Relaxed structures: K2MgH4

Biaxial strain was applied to K2MgH4 in the (001) plane. Positive strain is tensile. The atoms and the rest of the lattice relaxed, so that the only stress is the imposed one.

K2MgH4 (I4/mmm), relaxed in PBEsol (our DFT code):
{"group": "I4/mmm", "cell": {"a": 3.992, "c": 13.42}, "sites": [["H", "4c", 0, 0.5, 0], ["H", "4e", 0, 0, 0.149], ["K", "4e", 0, 0, 0.3562], ["Mg", "2a", 0, 0, 0]]}

K2MgH4 (I4/mmm), relaxed in AM05 (VASP):
{"group": "I4/mmm", "cell": {"a": 4.028, "c": 13.57}, "sites": [["H", "4c", 0, 0.5, 0], ["H", "4e", 0, 0, 0.1477], ["K", "4e", 0, 0, 0.3569], ["Mg", "2a", 0, 0, 0]]}

K2MgH4 (I4/mmm), relaxed in PBE+D3(BJ) (CP2K):
{"group": "I4/mmm", "cell": {"a": 4.0, "c": 13.401}, "sites": [["H", "4c", 0, 0.5, 0], ["H", "4e", 0, 0, 0.1499], ["K", "4e", 0, 0, 0.3544], ["Mg", "2a", 0, 0, 0]]}

K2MgH4 (I4/mmm), +1.2% biaxial strain in the (001) plane, relaxed in PBEsol (our DFT code):
{"group": "I4/mmm", "cell": {"a": 4.039, "c": 13.336}, "sites": [["H", "4c", 0, 0.5, 0], ["H", "4e", 0, 0, 0.1492], ["K", "4e", 0, 0, 0.3565], ["Mg", "2a", 0, 0, 0]]}

K2MgH4 (I4/mmm), +1.2% biaxial strain in the (001) plane, relaxed in PBE+D3(BJ) (CP2K):
{"group": "I4/mmm", "cell": {"a": 4.048, "c": 13.327}, "sites": [["H", "4c", 0, 0.5, 0], ["H", "4e", 0, 0, 0.1501], ["K", "4e", 0, 0, 0.3549], ["Mg", "2a", 0, 0, 0]]}

K2MgH4 (I4/mmm), +2.4% biaxial strain in the (001) plane, relaxed in PBEsol (our DFT code):
{"group": "I4/mmm", "cell": {"a": 4.087, "c": 13.254}, "sites": [["H", "4c", 0, 0.5, 0], ["H", "4e", 0, 0, 0.1495], ["K", "4e", 0, 0, 0.3569], ["Mg", "2a", 0, 0, 0]]}

K2MgH4 (I4/mmm), +2.4% biaxial strain in the (001) plane, relaxed in PBE+D3(BJ) (CP2K):
{"group": "I4/mmm", "cell": {"a": 4.096, "c": 13.252}, "sites": [["H", "4c", 0, 0.5, 0], ["H", "4e", 0, 0, 0.1502], ["K", "4e", 0, 0, 0.3554], ["Mg", "2a", 0, 0, 0]]}

K2MgH4 (I4/mmm), +3.6% biaxial strain in the (001) plane, relaxed in PBEsol (our DFT code):
{"group": "I4/mmm", "cell": {"a": 4.135, "c": 13.175}, "sites": [["H", "4c", 0, 0.5, 0], ["H", "4e", 0, 0, 0.1497], ["K", "4e", 0, 0, 0.3573], ["Mg", "2a", 0, 0, 0]]}

K2MgH4 (I4/mmm), +3.6% biaxial strain in the (001) plane, relaxed in AM05 (VASP):
{"group": "I4/mmm", "cell": {"a": 4.173, "c": 13.311}, "sites": [["H", "4c", 0, 0.5, 0], ["H", "4e", 0, 0, 0.1485], ["K", "4e", 0, 0, 0.358], ["Mg", "2a", 0, 0, 0]]}

K2MgH4 (I4/mmm), +3.6% biaxial strain in the (001) plane, relaxed in r2SCAN (our DFT code):
{"group": "I4/mmm", "cell": {"a": 4.154, "c": 13.286}, "sites": [["H", "4c", 0, 0.5, 0], ["H", "4e", 0, 0, 0.1484], ["K", "4e", 0, 0, 0.3572], ["Mg", "2a", 0, 0, 0]]}

K2MgH4 (I4/mmm), +3.6% biaxial strain in the (001) plane, relaxed in PBE+D3(BJ) (CP2K):
{"group": "I4/mmm", "cell": {"a": 4.144, "c": 13.177}, "sites": [["H", "4c", 0, 0.5, 0], ["H", "4e", 0, 0, 0.1504], ["K", "4e", 0, 0, 0.3558], ["Mg", "2a", 0, 0, 0]]}

K2MgH4 (I4/mmm), +3.6% biaxial strain in the (001) plane, other dimensions held, relaxed in PBEsol (our DFT code):
{"group": "I4/mmm", "cell": {"a": 4.135, "c": 13.42}, "sites": [["H", "4c", 0, 0.5, 0], ["H", "4e", 0, 0, 0.1482], ["K", "4e", 0, 0, 0.358], ["Mg", "2a", 0, 0, 0]]}

K2MgH4 (I4/mmm), +3.6% biaxial strain in the (001) plane, other dimensions held, relaxed in PBE+D3(BJ) (CP2K):
{"group": "I4/mmm", "cell": {"a": 4.144, "c": 13.404}, "sites": [["H", "4c", 0, 0.5, 0], ["H", "4e", 0, 0, 0.1492], ["K", "4e", 0, 0, 0.3563], ["Mg", "2a", 0, 0, 0]]}
